Relaxed structures: RuNiAl2

In RuNiAl2, every Ru atom was replaced by Cu or Mo. Each began in the structure of RuNiAl2, and the atoms and the lattice relaxed within its symmetry.

RuNiAl2 (Fm-3m), relaxed in LDA (GPAW):
{"group": "Fm-3m", "cell": {"a": 5.796}, "sites": [["Al", "8c", 0.25, 0.25, 0.25], ["Ni", "4a", 0, 0, 0], ["Ru", "4b", 0, 0, 0.5]]}

CuNiAl2 (Fm-3m), relaxed in LDA (GPAW):
{"group": "Fm-3m", "cell": {"a": 5.749}, "sites": [["Al", "8c", 0.25, 0.25, 0.25], ["Cu", "4b", 0, 0, 0.5], ["Ni", "4a", 0, 0, 0]]}

MoNiAl2 (Fm-3m), relaxed in PBEsol (VASP):
{"group": "Fm-3m", "cell": {"a": 5.979}, "sites": [["Al", "8c", 0.25, 0.25, 0.25], ["Mo", "4b", 0, 0, 0.5], ["Ni", "4a", 0, 0, 0]]}

MoNiAl2 (Fm-3m), relaxed in LDA (GPAW):
{"group": "Fm-3m", "cell": {"a": 5.926}, "sites": [["Al", "8c", 0.25, 0.25, 0.25], ["Mo", "4b", 0, 0, 0.5], ["Ni", "4a", 0, 0, 0]]}
